Relaxed structures: Ba3SrCa2

Films of Ba3SrCa2 with (110) faces were cut to different thicknesses. Each has the bulk's composition, and bare surfaces. The in-plane lattice was held at the bulk's, and all atoms relaxed.

Ba3SrCa2 (P4/mmm), relaxed in PBEsol (GPAW):
{"group": "P4/mmm", "cell": {"a": 4.682, "c": 14.071}, "sites": [["Ba", "1a", 0, 0, 0], ["Ba", "2g", 0, 0, 0.3232], ["Ca", "2h", 0.5, 0.5, 0.1618], ["Sr", "1d", 0.5, 0.5, 0.5]]}

Ba3SrCa2 (P4/mmm), relaxed in WC (SIESTA):
{"group": "P4/mmm", "cell": {"a": 4.595, "c": 13.742}, "sites": [["Ba", "1a", 0, 0, 0], ["Ba", "2g", 0, 0, 0.3255], ["Ca", "2h", 0.5, 0.5, 0.1634], ["Sr", "1d", 0.5, 0.5, 0.5]]}

The (110) surface of Ba3SrCa2 (P4/mmm), 6.6 Å film, relaxed in r2SCAN (VASP):
12
Lattice="14.3466 0 0 0 6.8783 0 0 0 16.3085" pbc="T T F"
Ba 0 3.439 6.283
Ba 4.691 3.439 6.267
Ba 9.655 3.439 6.267
Sr 7.173 0 6.742
Ca 2.356 0 6.899
Ca 11.991 0 6.899
Ca 2.356 3.439 9.409
Ca 11.991 3.439 9.409
Sr 7.173 3.439 9.567
Ba 0 0 10.025
Ba 4.691 0 10.041
Ba 9.655 0 10.041

The (110) surface of Ba3SrCa2 (P4/mmm), 6.6 Å film, relaxed in PBEsol (GPAW):
12
Lattice="14.077 0 0 0 6.6197 0 0 0 16.3085" pbc="T T F"
Ba 0 3.31 6.325
Ba 4.6 3.31 6.328
Ba 9.477 3.31 6.328
Sr 7.038 0 6.756
Ca 2.298 0 6.904
Ca 11.779 0 6.904
Ca 2.298 3.31 9.405
Ca 11.779 3.31 9.405
Sr 7.038 3.31 9.553
Ba 0 0 9.984
Ba 4.6 0 9.98
Ba 9.477 0 9.98

The (110) surface of Ba3SrCa2 (P4/mmm), 6.6 Å film, relaxed in WC (SIESTA):
12
Lattice="13.7578 0 0 0 6.4951 0 0 0 16.3085" pbc="T T F"
Sr 6.879 0 6.627
Ba 0 3.248 6.602
Ba 4.514 3.248 6.597
Ba 9.244 3.248 6.597
Ca 2.266 0 6.723
Ca 11.492 0 6.723
Ca 2.266 3.248 9.586
Ca 11.492 3.248 9.586
Ba 0 0 9.707
Ba 4.514 0 9.711
Ba 9.244 0 9.711
Sr 6.879 3.248 9.682

The (110) surface of Ba3SrCa2 (P4/mmm), 9.9 Å film, relaxed in r2SCAN (VASP) (doubtful: the cells may differ in a second way, such as a distortion that only some of them made, so their differences needn't come from the stated change):
18
Lattice="14.3466 0 0 0 6.8783 0 0 0 19.617" pbc="T T F"
Ba 4.669 3.439 6.412
Ba 9.678 3.439 6.412
Sr 7.173 0 6.466
Ba 0 3.439 6.484
Ca 2.355 0 6.629
Ca 11.992 0 6.629
Ba 0 0 9.808
Ba 4.715 0 9.808
Ba 9.632 0 9.808
Ca 2.377 3.439 9.808
Sr 7.173 3.439 9.808
Ca 11.97 3.439 9.808
Ca 2.355 0 12.987
Ca 11.992 0 12.987
Ba 0 3.439 13.133
Sr 7.173 0 13.151
Ba 4.669 3.439 13.205
Ba 9.678 3.439 13.205

The (110) surface of Ba3SrCa2 (P4/mmm), 9.9 Å film, relaxed in PBEsol (GPAW) (doubtful: the cells may differ in a second way, such as a distortion that only some of them made, so their differences needn't come from the stated change):
18
Lattice="14.077 0 0 0 6.6197 0 0 0 19.617" pbc="T T F"
Ba 4.574 3.31 6.507
Ba 9.503 3.31 6.507
Sr 7.038 0 6.552
Ba 0 3.31 6.57
Ca 2.3 0 6.712
Ca 11.777 0 6.712
Ba 0 0 9.808
Ba 4.626 0 9.808
Ba 9.451 0 9.808
Ca 2.322 3.31 9.808
Sr 7.038 3.31 9.808
Ca 11.755 3.31 9.808
Ca 2.3 0 12.905
Ca 11.777 0 12.905
Ba 0 3.31 13.047
Sr 7.038 0 13.065
Ba 4.574 3.31 13.11
Ba 9.503 3.31 13.11

The (110) surface of Ba3SrCa2 (P4/mmm), 9.9 Å film, relaxed in WC (SIESTA):
18
Lattice="13.7578 0 0 0 6.4951 0 0 0 19.617" pbc="T T F"
Sr 6.879 0 6.65
Ba 4.496 3.248 6.636
Ba 9.262 3.248 6.636
Ba 0 3.248 6.695
Ca 2.264 0 6.761
Ca 11.494 0 6.761
Ba 0 0 9.808
Ba 4.523 0 9.808
Ba 9.235 0 9.808
Ca 2.277 3.248 9.808
Sr 6.879 3.248 9.808
Ca 11.481 3.248 9.808
Ca 2.264 0 12.856
Ca 11.494 0 12.856
Ba 0 3.248 12.922
Sr 6.879 0 12.967
Ba 4.496 3.248 12.981
Ba 9.262 3.248 12.981

The (110) surface of Ba3SrCa2 (P4/mmm), 13.2 Å film, relaxed in r2SCAN (VASP):
24
Lattice="14.3466 0 0 0 6.8783 0 0 0 22.9254" pbc="T T F"
Ba 4.67 3.439 6.147
Ba 9.677 3.439 6.147
Ba 0 3.439 6.229
Sr 7.173 0 6.59
Ca 2.332 0 6.746
Ca 12.015 0 6.746
Ca 2.376 3.439 9.448
Ca 11.971 3.439 9.448
Sr 7.173 3.439 9.532
Ba 4.671 0 9.928
Ba 9.676 0 9.928
Ba 0 0 9.992
Ba 0 3.439 12.933
Ba 4.671 3.439 12.998
Ba 9.676 3.439 12.998
Sr 7.173 0 13.394
Ca 2.376 0 13.478
Ca 11.971 0 13.478
Ca 2.332 3.439 16.18
Ca 12.015 3.439 16.18
Sr 7.173 3.439 16.336
Ba 0 0 16.697
Ba 4.67 0 16.779
Ba 9.677 0 16.779

The (110) surface of Ba3SrCa2 (P4/mmm), 13.2 Å film, relaxed in PBEsol (GPAW):
24
Lattice="14.077 0 0 0 6.6197 0 0 0 22.9254" pbc="T T F"
Ba 0 3.31 6.433
Ba 4.565 3.31 6.379
Ba 9.512 3.31 6.379
Sr 7.038 0 6.682
Ca 2.267 0 6.837
Ca 11.81 0 6.837
Ca 2.308 3.31 9.611
Ca 11.769 3.31 9.611
Sr 7.038 3.31 9.66
Ba 4.583 0 9.922
Ba 9.494 0 9.922
Ba 0 0 9.981
Ba 0 3.31 12.945
Ba 4.583 3.31 13.003
Ba 9.494 3.31 13.003
Ca 2.308 0 13.314
Sr 7.038 0 13.266
Ca 11.769 0 13.314
Ca 2.267 3.31 16.088
Ca 11.81 3.31 16.088
Sr 7.038 3.31 16.243
Ba 0 0 16.493
Ba 4.565 0 16.547
Ba 9.512 0 16.547

The (110) surface of Ba3SrCa2 (P4/mmm), 13.2 Å film, relaxed in WC (SIESTA):
24
Lattice="13.7578 0 0 0 6.4951 0 0 0 22.9254" pbc="T T F"
Sr 6.879 0 6.697
Ba 0 3.248 6.725
Ba 4.487 3.248 6.657
Ba 9.271 3.248 6.657
Ca 2.25 0 6.807
Ca 11.507 0 6.807
Ba 4.506 0 9.828
Ba 9.252 0 9.828
Ca 2.274 3.248 9.834
Sr 6.879 3.248 9.823
Ca 11.484 3.248 9.834
Ba 0 0 9.857
Ca 2.274 0 13.091
Sr 6.879 0 13.102
Ca 11.484 0 13.091
Ba 0 3.248 13.068
Ba 4.506 3.248 13.098
Ba 9.252 3.248 13.098
Ca 2.25 3.248 16.119
Ca 11.507 3.248 16.119
Ba 0 0 16.2
Sr 6.879 3.248 16.228
Ba 4.487 0 16.268
Ba 9.271 0 16.268
